Relaxed structures: TiMoSi2

In TiMoSi2, one Si atom in 16 (next to 2 Mo, 6 Si and 4 Ti) was replaced by Zn, Ge or In. All runs used one cell of 32 atoms, in which the atoms and the lattice relaxed.

TiMoSi2 (Pmm2), relaxed in LDA (VASP):
{"group": "Pmm2", "cell": {"a": 3.08, "b": 3.961, "c": 4.609}, "sites": [["Mo", "1c", 0.5, 0, 0.4834], ["Si", "1b", 0, 0.5, 0.6158], ["Si", "1d", 0.5, 0.5, 0.1191], ["Ti", "1a", 0, 0, 0.9847]]}

Zn substituting for Si (next to 2 Mo, 6 Si and 4 Ti) in TiMoSi2 (Pmm2), 1 in 16, relaxed in LDA (VASP):
{"group": "Imm2", "cell": {"a": 7.94, "b": 12.426, "c": 9.114}, "sites": [["Mo", "4c", 0.2444, 0, 0.5057], ["Mo", "4c", 0.2455, 0.5, 0.5029], ["Mo", "8e", 0.2471, 0.2495, 0.0068], ["Si", "2a", 0, 0, 0.1874], ["Si", "2a", 0, 0, 0.6966], ["Si", "2b", 0, 0.5, 0.6891], ["Si", "4d", 0, 0.1232, 0.945], ["Si", "4d", 0, 0.1282, 0.4462], ["Si", "4d", 0, 0.2526, 0.1949], ["Si", "4d", 0, 0.2559, 0.692], ["Si", "4d", 0, 0.3697, 0.4353], ["Si", "4d", 0, 0.3806, 0.949], ["Ti", "8e", 0.2438, 0.1274, 0.7535], ["Ti", "8e", 0.2479, 0.1238, 0.2561], ["Zn", "2b", 0, 0.5, 0.207]]}

Ge substituting for Si (next to 2 Mo, 6 Si and 4 Ti) in TiMoSi2 (Pmm2), 1 in 16, relaxed in LDA (VASP):
{"group": "Imm2", "cell": {"a": 7.927, "b": 12.325, "c": 9.249}, "sites": [["Ge", "2b", 0, 0.5, 0.1937], ["Mo", "4c", 0.2485, 0.5, 0.5084], ["Mo", "4c", 0.2486, 0, 0.506], ["Mo", "8e", 0.2487, 0.2506, 0.0092], ["Si", "2a", 0, 0, 0.1882], ["Si", "2a", 0, 0, 0.689], ["Si", "2b", 0, 0.5, 0.6901], ["Si", "4d", 0, 0.1245, 0.944], ["Si", "4d", 0, 0.1255, 0.4412], ["Si", "4d", 0, 0.2499, 0.69], ["Si", "4d", 0, 0.2509, 0.1909], ["Si", "4d", 0, 0.3715, 0.4451], ["Si", "4d", 0, 0.3751, 0.9378], ["Ti", "8e", 0.2484, 0.1255, 0.759], ["Ti", "8e", 0.2491, 0.1249, 0.2569]]}

In substituting for Si (next to 2 Mo, 6 Si and 4 Ti) in TiMoSi2 (Pmm2), 1 in 16, relaxed in LDA (VASP):
{"group": "Imm2", "cell": {"a": 7.916, "b": 12.521, "c": 9.222}, "sites": [["In", "2b", 0, 0.5, 0.2095], ["Mo", "4c", 0.2364, 0.5, 0.5049], ["Mo", "4c", 0.2481, 0, 0.4998], ["Mo", "8e", 0.244, 0.2506, 0.0083], ["Si", "2a", 0, 0, 0.1865], ["Si", "2a", 0, 0, 0.6838], ["Si", "2b", 0, 0.5, 0.6983], ["Si", "4d", 0, 0.1166, 0.9552], ["Si", "4d", 0, 0.1271, 0.4483], ["Si", "4d", 0, 0.2577, 0.194], ["Si", "4d", 0, 0.259, 0.6886], ["Si", "4d", 0, 0.3611, 0.4404], ["Si", "4d", 0, 0.3753, 0.9328], ["Ti", "8e", 0.2334, 0.1298, 0.758], ["Ti", "8e", 0.2417, 0.1241, 0.2541]]}
